Relaxed structures: Cu2SnBi

In Cu2SnBi, one Sn atom in 8 was replaced by As, Cd or In. All runs used one cell of 32 atoms, in which the atoms and the lattice relaxed.

As substituting for Sn in Cu2SnBi (P-6m2), 1 in 8, relaxed in PBE (VASP):
{"group": "P-6m2", "cell": {"a": 8.605, "c": 10.286}, "sites": [["As", "1a", 0, 0, 0], ["Bi", "2h", "1/3", "2/3", 0.2438], ["Bi", "6n", 0.3342, 0.1671, 0.2505], ["Cu", "2i", "2/3", "1/3", 0.1214], ["Cu", "2i", "2/3", "1/3", 0.3785], ["Cu", "6n", 0.1595, 0.3189, 0.1199], ["Cu", "6n", 0.1667, 0.3333, 0.3776], ["Sn", "1b", 0, 0, 0.5], ["Sn", "3j", 0.0022, 0.5011, 0], ["Sn", "3k", 0.0012, 0.5006, 0.5]]}

Cd substituting for Sn in Cu2SnBi (P-6m2), 1 in 8, relaxed in PBE (VASP):
{"group": "P-6m2", "cell": {"a": 8.622, "c": 10.308}, "sites": [["Bi", "2h", "1/3", "2/3", 0.2524], ["Bi", "6n", 0.3305, 0.1652, 0.2471], ["Cd", "1a", 0, 0, 0], ["Cu", "2i", "2/3", "1/3", 0.1222], ["Cu", "2i", "2/3", "1/3", 0.377], ["Cu", "6n", 0.1668, 0.3336, 0.3782], ["Cu", "6n", 0.1692, 0.3384, 0.1216], ["Sn", "1b", 0, 0, 0.5], ["Sn", "3j", 0.5006, 0.0012, 0], ["Sn", "3k", 0.501, 0.002, 0.5]]}

In substituting for Sn in Cu2SnBi (P-6m2), 1 in 8, relaxed in PBE (VASP):
{"group": "P-6m2", "cell": {"a": 8.637, "c": 10.303}, "sites": [["Bi", "2h", "1/3", "2/3", 0.2519], ["Bi", "6n", 0.3323, 0.1662, 0.2489], ["Cu", "2i", "2/3", "1/3", 0.122], ["Cu", "2i", "2/3", "1/3", 0.3776], ["Cu", "6n", 0.1667, 0.3333, 0.3781], ["Cu", "6n", 0.1681, 0.3361, 0.1218], ["In", "1a", 0, 0, 0], ["Sn", "1b", 0, 0, 0.5], ["Sn", "3j", 0.5001, 0.0001, 0], ["Sn", "3k", 0.5003, 0.0007, 0.5]]}
